Computed properties of Ag4Zn2Si2SeSTe6 (P1)

This crystal was modelled from Ag2CdSiSTe3 (Cm) by rearranging the Ag and Cd atoms into a pattern of space group P1, then replacing 50% of the S by Se in an ordered pattern, then replacing Cd by Zn.

Method
VASP relaxed the cell in PBEsol, with PBE PAW potentials (Si, S, Zn, Se, Ag, Te), a 450 eV cutoff, Gaussian smearing of 0.02 eV. That geometry also served for the hybrid HSE06 (VASP). A copy was also relaxed with the machine-learned potential MACE-MPA-0.

Computing times, on virtual CPUs of a shared Intel Xeon server
Method | k-points | One run
PBEsol (VASP) | 4×4×3 | 3.2 min on 4 CPUs
PBE0 (VASP) | 2×2×2 | 2.7 min on 16 CPUs
HSE06 (VASP) | 2×2×2 | 2.7 min on 16 CPUs
MACE-MPA-0 | n/a | under 1 s on 1 CPU
One run is the wall time to compute the 16-atom cell from scratch, at fixed geometry with those k-points, plus any analysis of its bands, orbitals and charges, which differs between methods.

Spin-orbit coupling is left out of the properties listed below, though the crystal holds Te. The formation energy's elemental references include the S8 molecule.

Properties
Property | Method and value
Band gap (eV) | PBEsol gives 0.15, HSE06 gives 0.84
Formation energy (eV/atom) | PBEsol gives −0.169, MACE-MPA-0 gives −0.239
Volume per atom (Å³) | PBEsol gives 27.13, MACE-MPA-0 gives 29.01
Bulk modulus (GPa) | MACE-MPA-0 gives 40

Stability
At 0 K, MACE-MPA-0 finds no imaginary vibration at the zone centre.

Structure
The crystal is triclinic, P1 (No. 1), with a = 7.344 Å, b = 7.381 Å, c = 8.461 Å, α = 89.4°, β = 89.3°, γ = 71.2°. Its sites are Si (0.236, 0.251, 0.779), (0.735, 0.718, 0.279); Se (0.112, 0.134, 0.007); S (0.634, 0.626, 0.491); Ag (0.734, 0.272, 0.506), (0.224, 0.765, 0.000), (0.284, 0.725, 0.496), (0.729, 0.733, 0.754); Zn (0.752, 0.231, 0.014), (0.232, 0.240, 0.264); Te (0.124, 0.111, 0.536), (0.611, 0.604, 0.033), (0.098, 0.618, 0.258), (0.602, 0.125, 0.766), (0.620, 0.090, 0.262), (0.120, 0.604, 0.749).